Relaxed structures: AgAlS2

In AgAlS2, a fraction x of the Al atoms was replaced by Ga. Every composition used one cell of 12 atoms with 3 of these sites, and the atoms and the lattice relaxed.

AgAlS2 (P3m1), relaxed in optB86b-vdW (VASP):
{"group": "P3m1", "cell": {"a": 3.509, "c": 6.851}, "sites": [["Ag", "1a", 0, 0, 0.0017], ["Al", "1b", "1/3", "2/3", 0.5367], ["S", "1a", 0, 0, 0.3545], ["S", "1c", "2/3", "1/3", 0.7421]]}

AgAlS2 (P3m1), relaxed in vdW-DF3-opt2 (Quantum ESPRESSO):
{"group": "P3m1", "cell": {"a": 3.513, "c": 6.852}, "sites": [["Ag", "1a", 0, 0, 0.9983], ["Al", "1c", "2/3", "1/3", 0.4634], ["S", "1a", 0, 0, 0.6454], ["S", "1b", "1/3", "2/3", 0.2579]]}

AgAlS2 (P3m1), relaxed in TPSS (VASP):
{"group": "P3m1", "cell": {"a": 3.516, "c": 6.898}, "sites": [["Ag", "1a", 0, 0, 0.0024], ["Al", "1c", "2/3", "1/3", 0.5368], ["S", "1a", 0, 0, 0.3558], ["S", "1b", "1/3", "2/3", 0.7401]]}

AgAlS2 (P3m1), relaxed in CAM-B3LYP (VASP):
{"group": "P3m1", "cell": {"a": 3.537, "c": 6.881}, "sites": [["Ag", "1a", 0, 0, 0.0027], ["Al", "1c", "2/3", "1/3", 0.5364], ["S", "1a", 0, 0, 0.3585], ["S", "1b", "1/3", "2/3", 0.7373]]}

Ag3Al2GaS6 (P31m), relaxed in PBEsol (GPAW):
{"group": "P31m", "cell": {"a": 6.093, "c": 6.756}, "sites": [["Ag", "3c", 0, 0.6653, 0.0021], ["Al", "2b", "1/3", "2/3", 0.4593], ["Ga", "1a", 0, 0, 0.4716], ["S", "3c", 0, 0.3363, 0.2513], ["S", "3c", 0, 0.6597, 0.6482]]}

Ag3Al2GaS6 (P31m), relaxed in r2SCAN (VASP):
{"group": "P31m", "cell": {"a": 6.118, "c": 6.846}, "sites": [["Ag", "3c", 0, 0.6589, 0.9989], ["Al", "2b", "1/3", "2/3", 0.4592], ["Ga", "1a", 0, 0, 0.4732], ["S", "3c", 0, 0.3367, 0.2568], ["S", "3c", 0, 0.6609, 0.6454]]}

Ag3Al2GaS6 (P31m), relaxed in optB86b-vdW (VASP):
{"group": "P31m", "cell": {"a": 6.114, "c": 6.848}, "sites": [["Ag", "3c", 0, 0.66, 0.9996], ["Al", "2b", "1/3", "2/3", 0.4588], ["Ga", "1a", 0, 0, 0.474], ["S", "3c", 0, 0.3365, 0.255], ["S", "3c", 0, 0.66, 0.6466]]}

Ag3Al2GaS6 (P31m), relaxed in vdW-DF3-opt2 (Quantum ESPRESSO):
{"group": "P31m", "cell": {"a": 6.119, "c": 6.848}, "sites": [["Ag", "3c", 0, 0.6604, 0.9997], ["Al", "2b", "1/3", "2/3", 0.4587], ["Ga", "1a", 0, 0, 0.4744], ["S", "3c", 0, 0.3368, 0.2548], ["S", "3c", 0, 0.6598, 0.6466]]}

Ag3Al2GaS6 (P31m), relaxed in TPSS (VASP) (doubtful: this method may have relaxed the cell to another structure than the given one):
{"group": "P31m", "cell": {"a": 6.131, "c": 6.957}, "sites": [["Ag", "3c", 0, 0.6037, 0.9916], ["Al", "2b", "1/3", "2/3", 0.4575], ["Ga", "1a", 0, 0, 0.4791], ["S", "3c", 0, 0.3352, 0.2629], ["S", "3c", 0, 0.6597, 0.6458]]}

Ag3Al2GaS6 (P31m), relaxed in CAM-B3LYP (VASP):
{"group": "P31m", "cell": {"a": 6.163, "c": 6.882}, "sites": [["Ag", "3c", 0, 0.6608, 0.9984], ["Al", "2b", "1/3", "2/3", 0.458], ["Ga", "1a", 0, 0, 0.4766], ["S", "3c", 0, 0.3376, 0.2602], ["S", "3c", 0, 0.6609, 0.6422]]}

Ag3AlGa2S6 (P31m), relaxed in PBEsol (GPAW):
{"group": "P31m", "cell": {"a": 6.126, "c": 6.755}, "sites": [["Ag", "3c", 0, 0.6678, 0.0034], ["Al", "1a", 0, 0, 0.456], ["Ga", "2b", "1/3", "2/3", 0.4675], ["S", "3c", 0, 0.3302, 0.2484], ["S", "3c", 0, 0.6735, 0.6495]]}

Ag3AlGa2S6 (P31m), relaxed in r2SCAN (VASP):
{"group": "P31m", "cell": {"a": 6.149, "c": 6.843}, "sites": [["Ag", "3c", 0, 0.6725, 0.0004], ["Al", "1a", 0, 0, 0.4566], ["Ga", "2b", "1/3", "2/3", 0.4679], ["S", "3c", 0, 0.3298, 0.254], ["S", "3c", 0, 0.6722, 0.6465]]}

Ag3AlGa2S6 (P31m), relaxed in optB86b-vdW (VASP):
{"group": "P31m", "cell": {"a": 6.146, "c": 6.845}, "sites": [["Ag", "3c", 0, 0.6716, 0.0011], ["Al", "1a", 0, 0, 0.4556], ["Ga", "2b", "1/3", "2/3", 0.4685], ["S", "3c", 0, 0.3299, 0.2519], ["S", "3c", 0, 0.673, 0.6478]]}

Ag3AlGa2S6 (P31m), relaxed in TPSS (VASP) (doubtful: this method may have relaxed the cell to another structure than the given one):
{"group": "P31m", "cell": {"a": 6.168, "c": 6.908}, "sites": [["Ag", "3c", 0, 0.7004, 0.9986], ["Al", "1a", 0, 0, 0.4548], ["Ga", "2b", "1/3", "2/3", 0.469], ["S", "3c", 0, 0.3302, 0.2556], ["S", "3c", 0, 0.673, 0.6465]]}

AgGaS2 (P3m1), relaxed in PBEsol (GPAW):
{"group": "P3m1", "cell": {"a": 3.554, "c": 6.756}, "sites": [["Ag", "1a", 0, 0, 0.0048], ["Ga", "1c", "2/3", "1/3", 0.4639], ["S", "1a", 0, 0, 0.6509], ["S", "1b", "1/3", "2/3", 0.2454]]}

AgGaS2 (P3m1), relaxed in optB86b-vdW (VASP):
{"group": "P3m1", "cell": {"a": 3.566, "c": 6.843}, "sites": [["Ag", "1a", 0, 0, 0.9975], ["Ga", "1b", "1/3", "2/3", 0.5355], ["S", "1a", 0, 0, 0.3508], ["S", "1c", "2/3", "1/3", 0.7513]]}

AgGaS2 (P3m1), relaxed in TPSS (VASP):
{"group": "P3m1", "cell": {"a": 3.577, "c": 6.892}, "sites": [["Ag", "1a", 0, 0, 0.002], ["Ga", "1c", "2/3", "1/3", 0.4644], ["S", "1a", 0, 0, 0.6479], ["S", "1b", "1/3", "2/3", 0.2507]]}
